Relaxed structures: TlMnAlF6

One point defect at a time was put into TlMnAlF6: Tl interstitial; O interstitial; H interstitial. The perfect cell has 27 atoms. Its lattice was held, and the atoms relaxed.

TlMnAlF6 (P312), spin-polarized, relaxed in r2SCAN:
{"group": "P312", "cell": {"a": 5.333, "c": 5.916}, "sites": [["Al", "1f", "2/3", "1/3", 0.5], ["F", "6l", 0.3999, 0.0415, 0.6749], ["Mn", "1d", "1/3", "2/3", 0.5], ["Tl", "1a", 0, 0, 0]]}

A neutral Tl interstitial in TlMnAlF6 (P312), 27-atom cell, spin-polarized, relaxed in r2SCAN:
{"group": "R32", "cell": {"a": 9.237, "c": 17.747}, "sites": [["Al", "9d", 0, 0.3318, 0], ["F", "18f", 0.0571, 0.2147, 0.9365], ["F", "18f", 0.0872, 0.2459, 0.2684], ["F", "18f", 0.0953, 0.2228, 0.6246], ["Mn", "3a", 0, 0, 0], ["Mn", "6c", 0, 0, 0.3085], ["Tl", "3b", 0, 0, 0.5], ["Tl", "9e", 0, 0.6452, 0.5]]}

A neutral Tl interstitial in TlMnAlF6 (P312), 27-atom cell, spin-polarized, relaxed in PBEsol:
{"group": "R32", "cell": {"a": 9.243, "c": 17.65}, "sites": [["Al", "9d", 0, 0.3317, 0], ["F", "18f", 0.0599, 0.215, 0.9363], ["F", "18f", 0.0863, 0.2439, 0.2683], ["F", "18f", 0.0946, 0.2234, 0.6226], ["Mn", "3a", 0, 0, 0], ["Mn", "6c", 0, 0, 0.3096], ["Tl", "3b", 0, 0, 0.5], ["Tl", "9e", 0, 0.6442, 0.5]]}

A neutral Tl interstitial in TlMnAlF6 (P312), 27-atom cell, spin-polarized, relaxed in r2SCAN+rVV10:
{"group": "R32", "cell": {"a": 9.202, "c": 17.479}, "sites": [["Al", "9d", 0, 0.331, 0], ["F", "18f", 0.0529, 0.2121, 0.9345], ["F", "18f", 0.0849, 0.5059, 0.9336], ["F", "18f", 0.0985, 0.2227, 0.6263], ["Mn", "3a", 0, 0, 0], ["Mn", "6c", 0, 0, 0.3056], ["Tl", "3b", 0, 0, 0.5], ["Tl", "9e", 0, 0.6463, 0.5]]}

A neutral O interstitial in TlMnAlF6 (P312), 27-atom cell, spin-polarized, relaxed in r2SCAN:
28
Lattice="-5.3333 0 -5.9158 -2.6666 -4.6187 5.9158 -2.6666 4.6187 5.9158" pbc="T T T"
F -3.18 0.02 -2.018
F -6.136 -1.959 -1.699
F -6.609 1.876 -1.744
Tl -5.404 0.126 0.077
O -5.804 3.125 1.077
F -8.336 2.673 1.738
F -7.536 0.157 1.856
F -4.017 1.518 1.905
F -6.672 -2.954 2.035
F -1.831 0.197 2.13
F -4.419 -1.725 2.166
Mn -5.189 3.252 2.572
Mn -7.945 -1.549 3.038
Al -8.122 1.465 2.996
Al -2.623 1.542 3.013
Al -5.232 -3.018 3.145
Mn -2.517 -1.568 3.068
F -6.401 1.981 3.385
F -3.693 2.861 3.814
F -3.236 0.23 4.099
F -6.246 -1.997 4.218
F -3.868 -2.813 4.279
F -8.024 0.179 4.262
Tl -10.435 -0.043 5.941
Tl -5.207 -0.007 5.953
F -4.42 -1.862 7.883
F -7.046 0.341 8.006
F -4.517 1.032 8.583

A neutral O interstitial in TlMnAlF6 (P312), 27-atom cell, spin-polarized, relaxed in PBEsol:
28
Lattice="-5.3365 0 -5.8834 -2.6682 -4.6215 5.8834 -2.6682 4.6215 5.8834" pbc="T T T"
F -3.194 0.031 -2.002
F -6.18 -1.904 -1.767
F -6.576 1.867 -1.714
Tl -5.408 0.205 0.096
O -5.777 3.127 1.055
F -8.332 2.634 1.61
F -7.575 0.123 1.803
F -4.018 1.487 1.93
F -6.661 -2.9 2.003
F -4.368 -1.714 2.172
F -1.859 0.133 2.17
Mn -5.175 3.243 2.555
Al -8.142 1.479 2.911
Mn -7.943 -1.547 3.024
Al -2.62 1.526 3.039
Al -5.236 -3.026 3.135
Mn -2.559 -1.577 3.102
F -6.434 1.984 3.347
F -3.668 2.859 3.825
F -6.254 -1.976 4.198
F -8.083 0.195 4.197
F -3.224 0.216 4.154
F -3.867 -2.797 4.284
Tl -10.385 -0.081 5.928
Tl -5.21 -0.033 5.962
F -4.395 -1.908 7.846
F -7.05 0.352 7.96
F -4.563 1.084 8.489

A neutral O interstitial in TlMnAlF6 (P312), 27-atom cell, spin-polarized, relaxed in r2SCAN+rVV10:
28
Lattice="-5.3128 0 -5.8265 -2.6564 -4.601 5.8265 -2.6564 4.601 5.8265" pbc="T T T"
F -3.157 0.042 -1.976
F -6.584 1.871 -1.725
F -6.148 -2.017 -1.556
Tl -5.377 0.103 0.054
O -5.873 3.099 1.072
F -4.02 1.543 1.841
F -8.403 2.677 1.816
F -7.475 0.184 1.851
F -6.636 -2.937 1.966
F -1.824 0.232 2.023
F -4.367 -1.726 2.069
Mn -5.195 3.24 2.539
Al -2.616 1.55 2.937
Mn -2.448 -1.566 2.961
Mn -7.91 -1.548 2.976
Al -8.095 1.43 3.033
Al -5.188 -2.993 3.069
F -6.391 1.99 3.407
F -3.687 2.848 3.768
F -3.208 0.215 4.001
F -6.194 -1.963 4.137
F -3.828 -2.782 4.201
F -7.946 0.135 4.276
Tl -10.409 -0.017 5.806
Tl -5.179 0.03 5.828
F -4.405 -1.829 7.731
F -7.021 0.326 7.846
F -4.485 0.93 8.53

A neutral H interstitial in TlMnAlF6 (P312), 27-atom cell, spin-polarized, relaxed in r2SCAN:
{"group": "R3", "cell": {"a": 9.237, "c": 17.747}, "sites": [["Al", "9b", 0.0003, 0.3341, 0.1737], ["F", "9b", 0.0781, 0.2311, 0.4441], ["F", "9b", 0.0837, 0.5196, 0.4486], ["F", "9b", 0.0907, 0.2304, 0.1201], ["F", "9b", 0.1783, 0.44, 0.903], ["F", "9b", 0.1815, 0.4519, 0.2329], ["F", "9b", 0.1999, 0.4532, 0.5539], ["H", "3a", 0, 0, 0.7211], ["Mn", "3a", 0, 0, 0.1767], ["Mn", "3a", 0, 0, 0.4994], ["Mn", "3a", 0, 0, 0.8104], ["Tl", "9b", 0.0081, 0.6692, 0.6656]]}

A neutral H interstitial in TlMnAlF6 (P312), 27-atom cell, spin-polarized, relaxed in PBEsol:
{"group": "R3", "cell": {"a": 9.243, "c": 17.65}, "sites": [["Al", "9b", 0.0003, 0.3328, 0.507], ["F", "9b", 0.0772, 0.2292, 0.4438], ["F", "9b", 0.086, 0.5204, 0.4479], ["F", "9b", 0.0888, 0.2286, 0.1189], ["F", "9b", 0.1797, 0.441, 0.9032], ["F", "9b", 0.183, 0.4514, 0.2334], ["F", "9b", 0.1998, 0.4529, 0.5549], ["H", "3a", 0, 0, 0.7222], ["Mn", "3a", 0, 0, 0.1763], ["Mn", "3a", 0, 0, 0.5], ["Mn", "3a", 0, 0, 0.8106], ["Tl", "9b", 0.0072, 0.6689, 0.6658]]}

A neutral H interstitial in TlMnAlF6 (P312), 27-atom cell, spin-polarized, relaxed in r2SCAN+rVV10:
{"group": "R3", "cell": {"a": 9.202, "c": 17.479}, "sites": [["Al", "9b", 0.0004, 0.3344, 0.174], ["F", "9b", 0.0789, 0.2321, 0.4429], ["F", "9b", 0.0824, 0.5201, 0.4483], ["F", "9b", 0.0926, 0.2314, 0.12], ["F", "9b", 0.1774, 0.4408, 0.9046], ["F", "9b", 0.1816, 0.4541, 0.234], ["F", "9b", 0.2011, 0.4543, 0.5545], ["H", "3a", 0, 0, 0.7185], ["Mn", "3a", 0, 0, 0.1769], ["Mn", "3a", 0, 0, 0.4983], ["Mn", "3a", 0, 0, 0.8094], ["Tl", "9b", 0.0078, 0.67, 0.6652]]}
